Computed properties of Pd6FeCoAg4 (I4/mmm)

This crystal was built from Pd3NiCu2 (P4/mmm) by replacing Ni by Fe, then replacing Cu by Ag, then replacing 50% of the Fe by Co in an ordered pattern.

The DFT code relaxed the cell in r2SCAN, with the DFT code's soft PAW datasets, plane waves to 500 eV, Gaussian smearing of 0.1 eV. A copy was also relaxed with the hybrid HSE06 and PBEsol.

Computing times, on virtual CPUs of a shared AMD EPYC server
Method | k-points | One run
r2SCAN | 8×8×8 | 2.3 min on 2 CPUs
PBEsol | 8×8×8 | 82 s on 2 CPUs
r2SCAN+rVV10 | 8×8×8 | 76 s on 2 CPUs
HSE06 | 8×8×8 | 1.8 min on 16 CPUs
HSE12 | 8×8×8 | 98 s on 16 CPUs
PBEsol+DMFT (w2dynamics) | 10×10×10 | not given
One run is the wall time to compute the 12-atom cell from scratch, at fixed geometry with those k-points, plus any analysis of its bands, orbitals and charges, which differs between methods. DMFT's k-points and times are for primitive cells, which can have fewer atoms, and one run covers its bands and all the iterations of its loop.

r2SCAN tends to overstate a metal's moments. HSE06 tends to make a metal's bands too wide and its moments too large, so a GGA is often nearer to measurement. Bulk Pd6FeCoAg4 was computed with parallel spins. At its relaxed geometry under PBEsol, the lower of two antiparallel starts ends about 20 meV per magnetic atom lower, so the moment, gap and stability given are not the ground state's.

Formation energy (eV/atom): r2SCAN gives −0.088, HSE06 gives −0.245, PBEsol gives −0.027
Spin moment per atom (μB): r2SCAN gives 0.54, HSE06 gives 0.59, PBEsol gives 0.51
Volume per atom (Å³): r2SCAN gives 15.20, HSE06 gives 15.55, PBEsol gives 14.68
Bulk modulus (GPa): PBEsol gives 167

It has no band gap in r2SCAN. It has none in HSE06 or HSE12 either. Dynamical mean-field theory (PBEsol+DMFT in w2dynamics; U = 7.3 eV and J = 0.88 eV on Co d; U = 6.6 eV and J = 0.82 eV on Fe d; U = 5.1 eV and J = 0.7 eV on Pd d) describes the paramagnet at 600 K. Such results depend on U and J. The paramagnet is a metal whose carriers scatter off the localised d electrons of Co, so no mass enhancement is given. It has unscreened d moments of up to 3.0 μB.

At 0 K, r2SCAN finds no imaginary vibration at the zone centre, though the machine-learned potential PET-OMat-S finds a vibration that is very soft or unstable. Its r2SCAN energy of mixing from Pd3FeAg2 and Pd3CoAg2 in the P4/mmm structure is −12 meV/atom.

Tetragonal, I4/mmm (No. 139), with a = 3.970 Å, c = 23.148 Å
Co 2a (0, 0, 0)
Fe 2b (0, 0, 1/2)
Ag 4e (0, 0, 0.1628), 4e (0, 0, 0.3371)
Pd 4d (0, 1/2, 1/4), 8g (0, 1/2, 0.0732)